Relaxed structures: Sc2MnNi3

A uniaxial stress strained Sc2MnNi3 along [001]. Positive strain is tensile. The atoms and the rest of the lattice relaxed, so that the only stress is the imposed one.

Sc2MnNi3 (Cmmm), -0.8% uniaxial strain along [001], spin-polarized, relaxed in PBEsol (Quantum ESPRESSO):
{"group": "Cmmm", "cell": {"a": 4.159, "b": 12.71, "c": 3.162}, "sites": [["Mn", "2a", 0, 0, 0], ["Ni", "2c", 0, 0.5, 0.5], ["Ni", "4j", 0, 0.1533, 0.5], ["Sc", "4i", 0, 0.3373, 0]]}

Sc2MnNi3 (Cmmm), +0.8% uniaxial strain along [001], spin-polarized, relaxed in PBEsol (Quantum ESPRESSO):
{"group": "Cmmm", "cell": {"a": 4.133, "b": 12.609, "c": 3.213}, "sites": [["Mn", "2a", 0, 0, 0], ["Ni", "2c", 0, 0.5, 0.5], ["Ni", "4j", 0, 0.1541, 0.5], ["Sc", "4i", 0, 0.3378, 0]]}

Sc2MnNi3 (Cmmm), +1.6% uniaxial strain along [001], spin-polarized, relaxed in PBEsol (Quantum ESPRESSO):
{"group": "Cmmm", "cell": {"a": 4.121, "b": 12.562, "c": 3.239}, "sites": [["Mn", "2a", 0, 0, 0], ["Ni", "2c", 0, 0.5, 0.5], ["Ni", "4j", 0, 0.1544, 0.5], ["Sc", "4i", 0, 0.3381, 0]]}

Sc2MnNi3 (Cmmm), +1.6% uniaxial strain along [001], other dimensions held, spin-polarized, relaxed in PBEsol (Quantum ESPRESSO):
{"group": "Cmmm", "cell": {"a": 4.146, "b": 12.658, "c": 3.239}, "sites": [["Mn", "2a", 0, 0, 0], ["Ni", "2c", 0, 0.5, 0.5], ["Ni", "4j", 0, 0.1537, 0.5], ["Sc", "4i", 0, 0.338, 0]]}
